Relaxed structures: Y3CoTe

Films of Y3CoTe with (010) faces were cut to different thicknesses. Each has the bulk's composition, and bare surfaces. Indices refer to the conventional cell of the ordered crystal (P21/m). The in-plane lattice was held at the bulk's, and all atoms relaxed.

Y3CoTe (P21/m), relaxed in PBEsol:
{"group": "P2_1/m", "cell": {"a": 7.994, "b": 3.875, "c": 8.349, "beta": 106.23}, "sites": [["Co", "2e", 0.0558, 0.75, 0.5764], ["Te", "2e", 0.383, 0.25, 0.2366], ["Y", "2e", 0.0675, 0.75, 0.2478], ["Y", "2e", 0.3038, 0.75, 0.9304], ["Y", "2e", 0.3128, 0.25, 0.5925]]}

The (010) surface of Y3CoTe (P21/m), 3.9 Å film, relaxed in PBEsol:
10
Lattice="8.3487 -0.0013 0 -2.2315 7.6765 0 0 0 14.9379" pbc="T T F"
Y 0.039 5.085 6.107
Y 6.413 0.038 6.414
Y 3.475 2.256 6.549
Co 1.384 6.98 6.852
Te 5.397 4.95 6.991
Te 0.72 2.725 7.947
Co 4.734 0.695 8.086
Y 2.642 5.42 8.389
Y -0.295 7.637 8.524
Y 6.079 2.59 8.831

The (010) surface of Y3CoTe (P21/m), 5.8 Å film, relaxed in PBEsol:
15
Lattice="8.3487 -0.0013 0 -2.2315 7.6765 0 0 0 16.8757" pbc="T T F"
Y -0.164 5.674 6.117
Te 0.609 2.663 6.316
Y 3.688 1.911 6.449
Y 4.024 7.264 6.654
Co 1.481 7.001 7.303
Y 1.491 0.485 8.438
Co 4.967 0.964 8.438
Y 6.776 2.77 8.438
Y 2.16 4.608 8.438
Te 5.946 5.617 8.438
Co 1.481 7.001 9.573
Y 4.024 7.264 10.221
Y 3.688 1.911 10.427
Te 0.609 2.663 10.56
Y -0.164 5.674 10.759

The (010) surface of Y3CoTe (P21/m), 7.8 Å film, relaxed in PBEsol:
20
Lattice="8.3487 -0.0013 0 -2.2315 7.6765 0 0 0 18.8136" pbc="T T F"
Te 0.694 2.745 6.388
Y -0.459 5.674 6.416
Y 3.781 7.198 6.717
Y 3.773 2.024 6.76
Co 1.118 6.96 7.743
Te 5.202 4.666 7.812
Y 2.007 4.707 8.519
Co 4.885 0.659 8.696
Y 1.575 0.812 8.731
Y 6.959 2.295 8.701
Y -0.841 5.38 10.113
Y 4.542 6.863 10.083
Co 1.232 7.016 10.118
Y 4.11 2.969 10.295
Te 0.915 3.01 11.002
Co 4.999 0.715 11.07
Y 2.336 0.478 12.097
Y 2.345 5.652 12.054
Y 6.577 2.001 12.398
Te 5.424 4.931 12.426

The (010) surface of Y3CoTe (P21/m), 9.7 Å film, relaxed in PBEsol:
25
Lattice="8.3487 -0.0013 0 -2.2315 7.6765 0 0 0 20.7515" pbc="T T F"
Te 0.931 2.864 6.397
Y -0.555 5.606 6.364
Y 3.948 2.153 6.606
Y 4.108 7.169 6.647
Co 1.409 7.199 6.994
Te 5.036 4.692 8.192
Y 7.04 2.394 8.431
Co 4.912 0.555 8.518
Y 1.908 5.162 8.515
Y 1.826 0.518 8.592
Y 4.228 2.531 10.376
Te 1.034 2.941 10.376
Y -1.039 5.306 10.376
Y 4.293 7.113 10.376
Co 1.559 7.331 10.376
Y 1.826 0.518 12.159
Co 4.912 0.555 12.233
Y 1.908 5.162 12.236
Y 7.04 2.394 12.321
Te 5.036 4.692 12.56
Co 1.409 7.199 13.757
Y 3.948 2.153 14.146
Y 4.108 7.169 14.105
Te 0.931 2.864 14.354
Y -0.555 5.606 14.388
